Relaxed structures: La6IrO12

A uniaxial stress strained La6IrO12 along [0001]. Positive strain is tensile. Indices refer to the conventional cell of the ordered crystal (R-3). The atoms and the rest of the lattice relaxed, so that the only stress is the imposed one.

La6IrO12 (R-3), spin-polarized, relaxed in r2SCANh:
{"group": "R-3", "cell": {"a": 10.29, "c": 9.912}, "sites": [["Ir", "3a", 0, 0, 0], ["La", "18f", 0.0478, 0.2557, 0.6488], ["O", "18f", 0.0375, 0.2281, 0.4051], ["O", "18f", 0.0419, 0.1764, 0.8943]]}

La6IrO12 (R-3), +0.8% uniaxial strain along [0001], spin-polarized, relaxed in HSE06:
{"group": "R-3", "cell": {"a": 10.256, "c": 9.982}, "sites": [["Ir", "3a", 0, 0, 0], ["La", "18f", 0.0476, 0.2558, 0.6478], ["O", "18f", 0.0376, 0.2285, 0.4058], ["O", "18f", 0.041, 0.1762, 0.895]]}

La6IrO12 (R-3), +0.8% uniaxial strain along [0001], spin-polarized, relaxed in PBEsol:
{"group": "R-3", "cell": {"a": 10.199, "c": 9.923}, "sites": [["Ir", "3a", 0, 0, 0], ["La", "18f", 0.0482, 0.2564, 0.6484], ["O", "18f", 0.0385, 0.2285, 0.406], ["O", "18f", 0.0423, 0.1791, 0.8942]]}

La6IrO12 (R-3), +0.8% uniaxial strain along [0001], spin-polarized, relaxed in r2SCAN:
{"group": "R-3", "cell": {"a": 10.283, "c": 10.008}, "sites": [["Ir", "3a", 0, 0, 0], ["La", "18f", 0.048, 0.256, 0.6484], ["O", "18f", 0.0377, 0.2284, 0.4057], ["O", "18f", 0.0424, 0.1775, 0.8945]]}

La6IrO12 (R-3), +0.8% uniaxial strain along [0001], spin-polarized, relaxed in r2SCAN+D3(BJ)-ATM:
{"group": "R-3", "cell": {"a": 10.262, "c": 9.984}, "sites": [["Ir", "3a", 0, 0, 0], ["La", "18f", 0.0481, 0.2561, 0.6485], ["O", "18f", 0.0379, 0.2283, 0.4056], ["O", "18f", 0.0428, 0.1778, 0.8943]]}

La6IrO12 (R-3), +0.8% uniaxial strain along [0001], spin-polarized, relaxed in r2SCANh:
{"group": "R-3", "cell": {"a": 10.267, "c": 9.991}, "sites": [["Ir", "3a", 0, 0, 0], ["La", "18f", 0.048, 0.256, 0.6483], ["O", "18f", 0.0378, 0.2285, 0.4058], ["O", "18f", 0.0422, 0.1767, 0.8947]]}

La6IrO12 (R-3), +1.6% uniaxial strain along [0001], spin-polarized, relaxed in HSE06:
{"group": "R-3", "cell": {"a": 10.233, "c": 10.061}, "sites": [["Ir", "3a", 0, 0, 0], ["La", "18f", 0.0478, 0.2563, 0.6471], ["O", "18f", 0.0378, 0.2289, 0.4064], ["O", "18f", 0.0413, 0.1766, 0.8955]]}

La6IrO12 (R-3), +1.6% uniaxial strain along [0001], spin-polarized, relaxed in PBEsol:
{"group": "R-3", "cell": {"a": 10.176, "c": 10.002}, "sites": [["Ir", "3a", 0, 0, 0], ["La", "18f", 0.0483, 0.2567, 0.6479], ["O", "18f", 0.0388, 0.2289, 0.4066], ["O", "18f", 0.0426, 0.1794, 0.8946]]}

La6IrO12 (R-3), +1.6% uniaxial strain along [0001], spin-polarized, relaxed in r2SCAN:
{"group": "R-3", "cell": {"a": 10.26, "c": 10.087}, "sites": [["Ir", "3a", 0, 0, 0], ["La", "18f", 0.0481, 0.2564, 0.6479], ["O", "18f", 0.038, 0.2287, 0.4062], ["O", "18f", 0.0426, 0.1779, 0.8949]]}

La6IrO12 (R-3), +1.6% uniaxial strain along [0001], spin-polarized, relaxed in r2SCAN+D3(BJ)-ATM:
{"group": "R-3", "cell": {"a": 10.239, "c": 10.063}, "sites": [["Ir", "3a", 0, 0, 0], ["La", "18f", 0.0482, 0.2564, 0.648], ["O", "18f", 0.0382, 0.2287, 0.4062], ["O", "18f", 0.043, 0.1781, 0.8947]]}

La6IrO12 (R-3), +1.6% uniaxial strain along [0001], spin-polarized, relaxed in r2SCANh:
{"group": "R-3", "cell": {"a": 10.244, "c": 10.07}, "sites": [["Ir", "3a", 0, 0, 0], ["La", "18f", 0.0481, 0.2564, 0.6477], ["O", "18f", 0.038, 0.2288, 0.4063], ["O", "18f", 0.0424, 0.1771, 0.8952]]}

La6IrO12 (R-3), +2.4% uniaxial strain along [0001], spin-polarized, relaxed in HSE06:
{"group": "R-3", "cell": {"a": 10.211, "c": 10.141}, "sites": [["Ir", "3a", 0, 0, 0], ["La", "18f", 0.048, 0.2568, 0.6464], ["O", "18f", 0.0381, 0.2292, 0.4069], ["O", "18f", 0.0417, 0.177, 0.8961]]}

La6IrO12 (R-3), +2.4% uniaxial strain along [0001], spin-polarized, relaxed in PBEsol:
{"group": "R-3", "cell": {"a": 10.154, "c": 10.081}, "sites": [["Ir", "3a", 0, 0, 0], ["La", "18f", 0.0485, 0.2571, 0.6472], ["O", "18f", 0.039, 0.2293, 0.4072], ["O", "18f", 0.0429, 0.1798, 0.895]]}

La6IrO12 (R-3), +2.4% uniaxial strain along [0001], spin-polarized, relaxed in r2SCAN:
{"group": "R-3", "cell": {"a": 10.239, "c": 10.167}, "sites": [["Ir", "3a", 0, 0, 0], ["La", "18f", 0.0483, 0.2568, 0.6473], ["O", "18f", 0.0382, 0.2291, 0.4068], ["O", "18f", 0.0429, 0.1782, 0.8954]]}

La6IrO12 (R-3), +2.4% uniaxial strain along [0001], spin-polarized, relaxed in r2SCAN+D3(BJ)-ATM:
{"group": "R-3", "cell": {"a": 10.217, "c": 10.143}, "sites": [["Ir", "3a", 0, 0, 0], ["La", "18f", 0.0484, 0.2568, 0.6474], ["O", "18f", 0.0384, 0.229, 0.4068], ["O", "18f", 0.0433, 0.1785, 0.8951]]}

La6IrO12 (R-3), +2.4% uniaxial strain along [0001], spin-polarized, relaxed in r2SCANh:
{"group": "R-3", "cell": {"a": 10.223, "c": 10.15}, "sites": [["Ir", "3a", 0, 0, 0], ["La", "18f", 0.0483, 0.2568, 0.6471], ["O", "18f", 0.0382, 0.2292, 0.4069], ["O", "18f", 0.0428, 0.1775, 0.8957]]}

La6IrO12 (R-3), +2.4% uniaxial strain along [0001], other dimensions held, spin-polarized, relaxed in HSE06:
{"group": "R-3", "cell": {"a": 10.279, "c": 10.141}, "sites": [["Ir", "3a", 0, 0, 0], ["La", "18f", 0.0476, 0.2565, 0.6464], ["O", "18f", 0.0373, 0.2291, 0.4065], ["O", "18f", 0.0405, 0.176, 0.8962]]}

La6IrO12 (R-3), +2.4% uniaxial strain along [0001], other dimensions held, spin-polarized, relaxed in PBEsol:
{"group": "R-3", "cell": {"a": 10.223, "c": 10.081}, "sites": [["Ir", "3a", 0, 0, 0], ["La", "18f", 0.048, 0.2568, 0.6472], ["O", "18f", 0.0383, 0.2292, 0.4068], ["O", "18f", 0.0416, 0.1789, 0.8953]]}

La6IrO12 (R-3), +2.4% uniaxial strain along [0001], other dimensions held, spin-polarized, relaxed in r2SCAN:
{"group": "R-3", "cell": {"a": 10.307, "c": 10.167}, "sites": [["Ir", "3a", 0, 0, 0], ["La", "18f", 0.0479, 0.2565, 0.6473], ["O", "18f", 0.0374, 0.229, 0.4064], ["O", "18f", 0.0417, 0.1774, 0.8956]]}

La6IrO12 (R-3), +2.4% uniaxial strain along [0001], other dimensions held, spin-polarized, relaxed in r2SCAN+D3(BJ)-ATM:
{"group": "R-3", "cell": {"a": 10.286, "c": 10.143}, "sites": [["Ir", "3a", 0, 0, 0], ["La", "18f", 0.048, 0.2565, 0.6475], ["O", "18f", 0.0377, 0.2289, 0.4064], ["O", "18f", 0.0421, 0.1776, 0.8953]]}

La6IrO12 (R-3), +2.4% uniaxial strain along [0001], other dimensions held, spin-polarized, relaxed in r2SCANh:
{"group": "R-3", "cell": {"a": 10.291, "c": 10.15}, "sites": [["Ir", "3a", 0, 0, 0], ["La", "18f", 0.0479, 0.2565, 0.6471], ["O", "18f", 0.0375, 0.2291, 0.4065], ["O", "18f", 0.0416, 0.1766, 0.8958]]}
